Crystal record: BiSbSe4 (P-1)

This crystal was derived from SbSe2 (C2/m) by replacing 50% of the Sb by Bi in an ordered pattern.

We optimised the atoms and lattice with plane-wave r2SCAN+D3(BJ) in VASP, keeping the symmetry. For comparison we relaxed it with the hybrid HSE06+D3 (VASP) and rev-vdW-DF2 (Quantum ESPRESSO).

Computing times, on virtual CPUs of a shared Intel Xeon server
Method | k-points | One run
r2SCAN+D3(BJ) (VASP) | 5×4×3 | not given
r2SCAN+D3(BJ) (GPAW) | 5×4×3 | 7.3 min on 8 CPUs
rev-vdW-DF2 (Quantum ESPRESSO) | 5×4×3 | not given
r2SCAN+rVV10 (VASP) | 5×4×3 | not given
MS-PBEl (VASP) | 5×4×3 | not given
HSE06+D3 (VASP) | 3×2×2 | not given
r2SCANh (VASP) | 3×2×2 | not given
One run is the wall time to compute the 12-atom cell from scratch, at fixed geometry with those k-points, plus any analysis of its bands, orbitals and charges, which differs between methods. Semilocal runs correct the energies, forces and stresses of HSE06+D3 (VASP) for a coarse k-mesh, and a single run's time leaves them out.

Spin-orbit coupling is left out of the properties listed below, though the crystal holds Bi and Sb. HSE06+D3 (VASP): In tests on layered crystals, this functional mostly had a layer's own lattice within 1%, but put the layers 2 to 3% too far apart. The HSE06+D3 k-mesh is coarse, which can put its gap about 0.05 eV off.

data_BiSbSe4
_symmetry_space_group_name_H-M 'P-1'
_symmetry_Int_Tables_number 2
_cell_length_a 5.989
_cell_length_b 8.142
_cell_length_c 8.425
_cell_angle_alpha 104.32
_cell_angle_beta 104.92
_cell_angle_gamma 110.3
loop_
_atom_site_label
_atom_site_fract_x
_atom_site_fract_y
_atom_site_fract_z
Se1 0.6965 0.0268 0.3956
Se2 0.3038 0.4827 0.6089
Se3 0.1486 0.2791 0.9271
Se4 0.8504 0.2317 0.0702
Bi1 0.1284 0.1132 0.3275
Sb1 0.1127 0.6104 0.3264

Bi has 5 Se at 2.69 to 2.96 Å; Sb has 5 Se at 2.59 to 2.95 Å.

Method | Band gap (eV) | Formation energy (eV/atom) | Volume per atom (Å³) | Harmonic-mean electron mass (m_e)
r2SCAN+D3(BJ) | 0.84 | −0.278 | 28.80 | 0.202
HSE06+D3 | 1.21 | n/a | 29.03 | n/a
rev-vdW-DF2 | 0.45 | −0.229 | 28.89 | n/a

In r2SCAN+D3(BJ) the gap is indirect; the valence edge is mainly Se p.

At 0 K, the machine-learned potential PET-MAD-S 1.6+D3(BJ) finds no imaginary vibration in a supercell of 24 atoms.